Computed properties of ZrNbMo2 (P2/m)

ZrNbMo2 was modelled from ScNbMo2 (P2/m; itself made from TiMo by substitution) by replacing Sc by Zr.

We optimised the atoms and lattice with plane-wave PBEsol, keeping the symmetry. For comparison we relaxed it with the machine-learned potential PET-MAD-S 1.6 and r2SCAN.

Computing times, on virtual CPUs of a shared Intel Xeon (Granite Rapids) server
Method | k-points | One run
PBEsol | 13×8×7 | 85 s on 1 CPU
r2SCAN | 13×8×7 | 2.1 min on 1 CPU
PET-MAD-S 1.6 | n/a | under 1 s on 1 CPU
One run is the wall time to compute the 4-atom cell from scratch, at fixed geometry with those k-points, plus any analysis of its bands, orbitals and charges, which differs between methods.

The density of states is a broadened average over interpolated bands, and can be 20% or more from the value at the Fermi level itself. The Fermi velocity is from interpolated bands, which at times puts it 10 to 20% too low.

The crystal is monoclinic, P2/m (No. 10), with a = 2.875 Å, b = 4.446 Å, c = 5.399 Å, β = 98.7°. Its sites are Zr 1f (0, 1/2, 1/2); Nb 1e (1/2, 1/2, 0); Mo 2m (0.253, 0, 0.243).

Property | PBEsol | PET-MAD-S 1.6 | r2SCAN
Formation energy (eV/atom) | 0.029 | 0.050 | 0.052
Volume per atom (Å³) | 17.05 | 17.71 | 17.55
Bulk modulus (GPa) | n/a | 146 | n/a
Density of states at E_F (states/eV per atom) | 1.07 | n/a | 1.05
Highest phonon at Γ (cm⁻¹) | 245 | 235 | n/a
Mean Fermi velocity (10⁵ m/s) | 4.4 | n/a | 4.5

It has no band gap in PBEsol, and the states at the Fermi level are mainly Mo d, Zr d and Nb d. With 18×11×9 k-points in place of 13×8×7, PBEsol gives a mean Fermi velocity of 4.8 × 10⁵ m/s.

At 0 K, PBEsol finds no imaginary vibration at the zone centre. In PBEsol it is unstable against its elements.